Relaxed structures: Sn2Ge2SeTe3

In Sn2Ge2SeTe3, every Ge atom was replaced by Zn, Cd, Hg or Pb. Each began in the structure of Sn2Ge2SeTe3, and the atoms and the lattice relaxed within its symmetry.

Sn2Ge2SeTe3 (Cm), relaxed in PBEsol (VASP):
{"group": "Cm", "cell": {"a": 14.236, "b": 4.249, "c": 7.407, "beta": 99.14}, "sites": [["Ge", "2a", 0.0152, 0, 0.0045], ["Ge", "2a", 0.2601, 0, 0.751], ["Se", "2a", 0.1163, 0, 0.3379], ["Sn", "2a", 0.009, 0.5, 0.4828], ["Sn", "2a", 0.2509, 0.5, 0.2476], ["Te", "2a", 0.1237, 0.5, 0.8577], ["Te", "2a", 0.3722, 0.5, 0.6228], ["Te", "2a", 0.3737, 0, 0.0908]]}

Sn2Cd2SeTe3 (C2/m), held on the lattice of Sn2Ge2SeTe3, relaxed in PBEsol (VASP):
{"group": "C2/m", "cell": {"a": 14.285, "b": 4.248, "c": 7.397, "beta": 99.15}, "sites": [["Cd", "4i", 0.1191, 0, 0.3605], ["Se", "2a", 0, 0, 0], ["Sn", "4i", 0.1223, 0.5, 0.8851], ["Te", "2d", 0, 0.5, 0.5], ["Te", "4i", 0.2496, 0.5, 0.2623]]}
